Relaxed structures: Ga5Al3Se8

Biaxial strain was applied to Ga5Al3Se8 in the (0001) plane. Positive strain is tensile. The atoms and the rest of the lattice relaxed, so that the only stress is the imposed one.

Ga5Al3Se8 (P3m1), relaxed in r2SCAN+D3(BJ):
{"group": "P3m1", "cell": {"a": 3.75, "c": 32.379}, "sites": [["Al", "1a", 0, 0, 0.4625], ["Al", "1b", "1/3", "2/3", 0.2117], ["Al", "1c", "2/3", "1/3", 0.7126], ["Ga", "1a", 0, 0, 0.0383], ["Ga", "1a", 0, 0, 0.5391], ["Ga", "1a", 0, 0, 0.9633], ["Ga", "1b", "1/3", "2/3", 0.2883], ["Ga", "1c", "2/3", "1/3", 0.7893], ["Se", "1a", 0, 0, 0.177], ["Se", "1a", 0, 0, 0.3245], ["Se", "1a", 0, 0, 0.6779], ["Se", "1a", 0, 0, 0.8255], ["Se", "1b", "1/3", "2/3", 0.4278], ["Se", "1b", "1/3", "2/3", 0.5753], ["Se", "1c", "2/3", "1/3", 0.0742], ["Se", "1c", "2/3", "1/3", 0.9278]]}

Ga5Al3Se8 (P3m1), -2% biaxial strain in the (0001) plane, relaxed in r2SCAN+D3(BJ):
{"group": "P3m1", "cell": {"a": 3.675, "c": 32.724}, "sites": [["Al", "1a", 0, 0, 0.4628], ["Al", "1b", "1/3", "2/3", 0.2121], ["Al", "1c", "2/3", "1/3", 0.7131], ["Ga", "1a", 0, 0, 0.0379], ["Ga", "1a", 0, 0, 0.5387], ["Ga", "1a", 0, 0, 0.9637], ["Ga", "1b", "1/3", "2/3", 0.288], ["Ga", "1c", "2/3", "1/3", 0.789], ["Se", "1a", 0, 0, 0.1767], ["Se", "1a", 0, 0, 0.3248], ["Se", "1a", 0, 0, 0.6776], ["Se", "1a", 0, 0, 0.8257], ["Se", "1b", "1/3", "2/3", 0.4274], ["Se", "1b", "1/3", "2/3", 0.5755], ["Se", "1c", "2/3", "1/3", 0.0744], ["Se", "1c", "2/3", "1/3", 0.9275]]}

Ga5Al3Se8 (P3m1), -2% biaxial strain in the (0001) plane, relaxed in PBE+D3(BJ):
{"group": "P3m1", "cell": {"a": 3.681, "c": 32.392}, "sites": [["Al", "1a", 0, 0, 0.4625], ["Al", "1b", "1/3", "2/3", 0.2117], ["Al", "1c", "2/3", "1/3", 0.7125], ["Ga", "1a", 0, 0, 0.0384], ["Ga", "1a", 0, 0, 0.5392], ["Ga", "1a", 0, 0, 0.9632], ["Ga", "1b", "1/3", "2/3", 0.2884], ["Ga", "1c", "2/3", "1/3", 0.7893], ["Se", "1a", 0, 0, 0.1751], ["Se", "1a", 0, 0, 0.3264], ["Se", "1a", 0, 0, 0.676], ["Se", "1a", 0, 0, 0.8272], ["Se", "1b", "1/3", "2/3", 0.4259], ["Se", "1b", "1/3", "2/3", 0.5772], ["Se", "1c", "2/3", "1/3", 0.0762], ["Se", "1c", "2/3", "1/3", 0.9257]]}

Ga5Al3Se8 (P3m1), -1% biaxial strain in the (0001) plane, relaxed in r2SCAN+D3(BJ):
{"group": "P3m1", "cell": {"a": 3.712, "c": 32.55}, "sites": [["Al", "1a", 0, 0, 0.4626], ["Al", "1b", "1/3", "2/3", 0.2119], ["Al", "1c", "2/3", "1/3", 0.7128], ["Ga", "1a", 0, 0, 0.0381], ["Ga", "1a", 0, 0, 0.5389], ["Ga", "1a", 0, 0, 0.9635], ["Ga", "1b", "1/3", "2/3", 0.2882], ["Ga", "1c", "2/3", "1/3", 0.7891], ["Se", "1a", 0, 0, 0.1768], ["Se", "1a", 0, 0, 0.3247], ["Se", "1a", 0, 0, 0.6777], ["Se", "1a", 0, 0, 0.8256], ["Se", "1b", "1/3", "2/3", 0.4276], ["Se", "1b", "1/3", "2/3", 0.5754], ["Se", "1c", "2/3", "1/3", 0.0743], ["Se", "1c", "2/3", "1/3", 0.9276]]}

Ga5Al3Se8 (P3m1), -1% biaxial strain in the (0001) plane, relaxed in PBE+D3(BJ):
{"group": "P3m1", "cell": {"a": 3.718, "c": 32.223}, "sites": [["Al", "1a", 0, 0, 0.4623], ["Al", "1b", "1/3", "2/3", 0.2115], ["Al", "1c", "2/3", "1/3", 0.7123], ["Ga", "1a", 0, 0, 0.0387], ["Ga", "1a", 0, 0, 0.5394], ["Ga", "1a", 0, 0, 0.963], ["Ga", "1b", "1/3", "2/3", 0.2886], ["Ga", "1c", "2/3", "1/3", 0.7894], ["Se", "1a", 0, 0, 0.1753], ["Se", "1a", 0, 0, 0.3263], ["Se", "1a", 0, 0, 0.6761], ["Se", "1a", 0, 0, 0.8271], ["Se", "1b", "1/3", "2/3", 0.4261], ["Se", "1b", "1/3", "2/3", 0.5771], ["Se", "1c", "2/3", "1/3", 0.0762], ["Se", "1c", "2/3", "1/3", 0.9258]]}

Ga5Al3Se8 (P3m1), +1% biaxial strain in the (0001) plane, relaxed in r2SCAN+D3(BJ):
{"group": "P3m1", "cell": {"a": 3.787, "c": 32.199}, "sites": [["Al", "1a", 0, 0, 0.4622], ["Al", "1b", "1/3", "2/3", 0.2114], ["Al", "1c", "2/3", "1/3", 0.7123], ["Ga", "1a", 0, 0, 0.0386], ["Ga", "1a", 0, 0, 0.5394], ["Ga", "1a", 0, 0, 0.9631], ["Ga", "1b", "1/3", "2/3", 0.2885], ["Ga", "1c", "2/3", "1/3", 0.7895], ["Se", "1a", 0, 0, 0.1771], ["Se", "1a", 0, 0, 0.3244], ["Se", "1a", 0, 0, 0.678], ["Se", "1a", 0, 0, 0.8253], ["Se", "1b", "1/3", "2/3", 0.4279], ["Se", "1b", "1/3", "2/3", 0.5752], ["Se", "1c", "2/3", "1/3", 0.0742], ["Se", "1c", "2/3", "1/3", 0.9279]]}

Ga5Al3Se8 (P3m1), +2% biaxial strain in the (0001) plane, relaxed in r2SCAN+D3(BJ):
{"group": "P3m1", "cell": {"a": 3.825, "c": 32.014}, "sites": [["Al", "1a", 0, 0, 0.462], ["Al", "1b", "1/3", "2/3", 0.2111], ["Al", "1c", "2/3", "1/3", 0.7121], ["Ga", "1a", 0, 0, 0.0388], ["Ga", "1a", 0, 0, 0.5396], ["Ga", "1a", 0, 0, 0.9628], ["Ga", "1b", "1/3", "2/3", 0.2887], ["Ga", "1c", "2/3", "1/3", 0.7896], ["Se", "1a", 0, 0, 0.1772], ["Se", "1a", 0, 0, 0.3243], ["Se", "1a", 0, 0, 0.6781], ["Se", "1a", 0, 0, 0.8252], ["Se", "1b", "1/3", "2/3", 0.4281], ["Se", "1b", "1/3", "2/3", 0.5752], ["Se", "1c", "2/3", "1/3", 0.0741], ["Se", "1c", "2/3", "1/3", 0.928]]}

Ga5Al3Se8 (P3m1), +2% biaxial strain in the (0001) plane, other dimensions held, relaxed in r2SCAN+D3(BJ):
{"group": "P3m1", "cell": {"a": 3.825, "c": 32.38}, "sites": [["Al", "1a", 0, 0, 0.4624], ["Al", "1b", "1/3", "2/3", 0.2115], ["Al", "1c", "2/3", "1/3", 0.7125], ["Ga", "1a", 0, 0, 0.0384], ["Ga", "1a", 0, 0, 0.5392], ["Ga", "1a", 0, 0, 0.9632], ["Ga", "1b", "1/3", "2/3", 0.2884], ["Ga", "1c", "2/3", "1/3", 0.7893], ["Se", "1a", 0, 0, 0.1779], ["Se", "1a", 0, 0, 0.3236], ["Se", "1a", 0, 0, 0.6789], ["Se", "1a", 0, 0, 0.8245], ["Se", "1b", "1/3", "2/3", 0.4288], ["Se", "1b", "1/3", "2/3", 0.5745], ["Se", "1c", "2/3", "1/3", 0.0733], ["Se", "1c", "2/3", "1/3", 0.9286]]}

Ga5Al3Se8 (P3m1), +2% biaxial strain in the (0001) plane, other dimensions held, relaxed in PBE+D3(BJ):
{"group": "P3m1", "cell": {"a": 3.831, "c": 32.051}, "sites": [["Al", "1a", 0, 0, 0.462], ["Al", "1b", "1/3", "2/3", 0.2111], ["Al", "1c", "2/3", "1/3", 0.7119], ["Ga", "1a", 0, 0, 0.0391], ["Ga", "1a", 0, 0, 0.5398], ["Ga", "1a", 0, 0, 0.9626], ["Ga", "1b", "1/3", "2/3", 0.2888], ["Ga", "1c", "2/3", "1/3", 0.7896], ["Se", "1a", 0, 0, 0.1763], ["Se", "1a", 0, 0, 0.3252], ["Se", "1a", 0, 0, 0.6771], ["Se", "1a", 0, 0, 0.826], ["Se", "1b", "1/3", "2/3", 0.4273], ["Se", "1b", "1/3", "2/3", 0.5762], ["Se", "1c", "2/3", "1/3", 0.0752], ["Se", "1c", "2/3", "1/3", 0.9268]]}
